Relaxed structures: ZrTe5

One point defect at a time was put into a sheet of ZrTe5: Zr vacancy; Te vacancy (next to 1 Te and 2 Zr); Te vacancy (next to 4 Te and 2 Zr). The perfect cell has 36 atoms. Its lattice was held, and the atoms relaxed.

A sheet of ZrTe5, relaxed in PBE:
36
Lattice="13.7934 0 0 0 12.179 0 0 0 18.2548" pbc="T T F"
Te 8.961 0 6.429
Te 11.729 0 6.429
Te 8.961 4.06 6.429
Te 11.729 4.06 6.429
Te 8.961 8.119 6.429
Te 11.729 8.119 6.429
Te 3.448 2.03 7.92
Te 3.448 6.089 7.92
Te 3.448 10.149 7.92
Zr 10.345 2.03 8.106
Zr 10.345 6.089 8.106
Zr 10.345 10.149 8.106
Te 0.916 0 8.565
Te 5.981 0 8.565
Te 0.916 4.06 8.565
Te 5.981 4.06 8.565
Te 0.916 8.119 8.565
Te 5.981 8.119 8.565
Te 7.812 2.03 9.69
Te 12.878 2.03 9.69
Te 7.812 6.089 9.69
Te 12.878 6.089 9.69
Te 7.812 10.149 9.69
Te 12.878 10.149 9.69
Zr 3.448 0 10.149
Zr 3.448 4.06 10.149
Zr 3.448 8.119 10.149
Te 10.345 0 10.335
Te 10.345 4.06 10.335
Te 10.345 8.119 10.335
Te 2.064 2.03 11.825
Te 4.833 2.03 11.825
Te 2.064 6.089 11.825
Te 4.833 6.089 11.825
Te 2.064 10.149 11.825
Te 4.833 10.149 11.825

A neutral Zr vacancy in a sheet of ZrTe5, 36-atom cell, relaxed in PBE:
35
Lattice="13.7934 0 0 0 12.179 0 0 0 18.2548" pbc="T T F"
Te 8.956 4.029 6.431
Te 11.735 4.029 6.431
Te 8.956 8.15 6.431
Te 11.735 8.15 6.431
Te 8.964 0 6.456
Te 11.727 0 6.456
Te 3.448 6.089 7.823
Te 3.448 2.012 7.89
Te 3.448 10.167 7.89
Zr 10.345 6.089 8.046
Zr 10.345 2.016 8.137
Zr 10.345 10.163 8.137
Te 0.88 4.05 8.513
Te 6.016 4.05 8.513
Te 0.88 8.129 8.513
Te 6.016 8.129 8.513
Te 1.388 0 8.974
Te 5.509 0 8.974
Te 7.75 2.028 9.677
Te 12.94 2.028 9.677
Te 7.873 6.089 9.676
Te 12.817 6.089 9.676
Te 7.75 10.151 9.677
Te 12.94 10.151 9.677
Zr 3.448 4.112 10.058
Zr 3.448 8.067 10.058
Te 10.345 4.109 10.316
Te 10.345 8.07 10.316
Te 10.345 0 10.355
Te 2.108 2.172 11.766
Te 4.788 2.172 11.766
Te 2.108 10.007 11.766
Te 4.788 10.007 11.766
Te 2.075 6.089 11.859
Te 4.822 6.089 11.859

A neutral Te vacancy (next to 1 Te and 2 Zr) in a sheet of ZrTe5, 36-atom cell, relaxed in PBE:
35
Lattice="13.7934 0 0 0 12.179 0 0 0 18.2548" pbc="T T F"
Te 9.003 0.004 6.444
Te 11.771 0.004 6.447
Te 9.003 4.056 6.444
Te 11.771 4.056 6.447
Te 9.004 8.119 6.425
Te 11.77 8.119 6.429
Te 3.478 2.03 7.889
Te 3.492 6.125 7.864
Te 3.492 10.113 7.864
Zr 10.385 2.03 8.131
Zr 10.385 6.091 8.112
Zr 10.385 10.148 8.112
Te 0.975 8.119 8.528
Te 5.999 8.119 8.522
Te 0.93 0.023 8.593
Te 6.045 0.027 8.588
Te 0.93 4.036 8.593
Te 6.045 4.033 8.588
Te 7.841 6.097 9.679
Te 12.926 6.099 9.685
Te 7.841 10.142 9.679
Te 12.926 10.139 9.685
Te 7.893 2.03 9.766
Te 12.875 2.03 9.77
Zr 3.488 4.088 10.089
Zr 3.489 8.119 10.128
Zr 3.488 12.151 10.089
Te 10.376 8.119 10.338
Te 10.387 4.067 10.357
Te 10.387 12.172 10.357
Te 2.107 6.068 11.797
Te 4.875 6.068 11.794
Te 2.107 10.171 11.797
Te 4.875 10.17 11.794
Te 3.497 2.03 12.002

A neutral Te vacancy (next to 4 Te and 2 Zr) in a sheet of ZrTe5, 36-atom cell, relaxed in PBE:
35
Lattice="13.7934 0 0 0 12.179 0 0 0 18.2548" pbc="T T F"
Te 8.959 8.119 6.431
Te 11.731 8.119 6.431
Te 8.959 0.03 6.49
Te 11.731 0.03 6.49
Te 8.959 4.03 6.49
Te 11.731 4.03 6.49
Te 3.448 6.038 7.897
Te 3.448 10.201 7.897
Zr 10.345 6.09 8.101
Zr 10.345 10.148 8.101
Zr 10.345 2.03 8.214
Te 1.032 0.108 8.523
Te 5.864 0.108 8.523
Te 1.032 3.952 8.523
Te 5.864 3.952 8.523
Te 0.875 8.119 8.525
Te 6.022 8.119 8.525
Te 7.714 2.03 9.708
Te 12.976 2.03 9.708
Te 7.848 6.148 9.703
Te 12.842 6.148 9.703
Te 7.848 10.091 9.703
Te 12.842 10.091 9.703
Zr 3.448 8.119 10.087
Zr 3.448 4.143 10.194
Zr 3.448 12.096 10.194
Te 10.345 8.119 10.343
Te 10.345 4.129 10.38
Te 10.345 12.11 10.38
Te 2.054 2.03 11.735
Te 4.843 2.03 11.735
Te 2.057 6.139 11.82
Te 4.84 6.139 11.82
Te 2.057 10.099 11.82
Te 4.84 10.099 11.82
